Relaxed structures: Cs2PbCdCl6

Biaxial strain was applied to Cs2PbCdCl6 in the (001) plane. Positive strain is tensile. The atoms and the rest of the lattice relaxed, so that the only stress is the imposed one.

Cs2PbCdCl6 (P4/mmm), unstable to distortion according to a learned potential, relaxed in PBEsol (VASP):
{"group": "P4/mmm", "cell": {"a": 5.474, "c": 10.689}, "sites": [["Cd", "1c", 0.5, 0.5, 0], ["Cl", "2e", 0, 0.5, 0.5], ["Cl", "2f", 0, 0.5, 0], ["Cl", "2h", 0.5, 0.5, 0.2345], ["Cs", "2g", 0, 0, 0.2318], ["Pb", "1d", 0.5, 0.5, 0.5]]}

Cs2PbCdCl6 (P4/mmm), -0.5% biaxial strain in the (001) plane, relaxed in PBEsol (VASP):
{"group": "P4/mmm", "cell": {"a": 5.447, "c": 10.711}, "sites": [["Cd", "1c", 0.5, 0.5, 0], ["Cl", "2e", 0, 0.5, 0.5], ["Cl", "2f", 0, 0.5, 0], ["Cl", "2h", 0.5, 0.5, 0.2346], ["Cs", "2g", 0, 0, 0.2322], ["Pb", "1d", 0.5, 0.5, 0.5]]}

Cs2PbCdCl6 (P4/mmm), +0.5% biaxial strain in the (001) plane, relaxed in PBEsol (VASP):
{"group": "P4/mmm", "cell": {"a": 5.502, "c": 10.667}, "sites": [["Cd", "1c", 0.5, 0.5, 0], ["Cl", "2e", 0, 0.5, 0.5], ["Cl", "2f", 0, 0.5, 0], ["Cl", "2h", 0.5, 0.5, 0.2344], ["Cs", "2g", 0, 0, 0.2313], ["Pb", "1d", 0.5, 0.5, 0.5]]}

Cs2PbCdCl6 (P4/mmm), +1% biaxial strain in the (001) plane, relaxed in PBEsol (VASP):
{"group": "P4/mmm", "cell": {"a": 5.529, "c": 10.646}, "sites": [["Cd", "1c", 0.5, 0.5, 0], ["Cl", "2e", 0, 0.5, 0.5], ["Cl", "2f", 0, 0.5, 0], ["Cl", "2h", 0.5, 0.5, 0.2342], ["Cs", "2g", 0, 0, 0.2309], ["Pb", "1d", 0.5, 0.5, 0.5]]}

Cs2PbCdCl6 (P4/mmm), +1% biaxial strain in the (001) plane, other dimensions held, relaxed in PBEsol (VASP):
{"group": "P4/mmm", "cell": {"a": 5.529, "c": 10.689}, "sites": [["Cd", "1c", 0.5, 0.5, 0], ["Cl", "2e", 0, 0.5, 0.5], ["Cl", "2f", 0, 0.5, 0], ["Cl", "2h", 0.5, 0.5, 0.2341], ["Cs", "2g", 0, 0, 0.2305], ["Pb", "1d", 0.5, 0.5, 0.5]]}
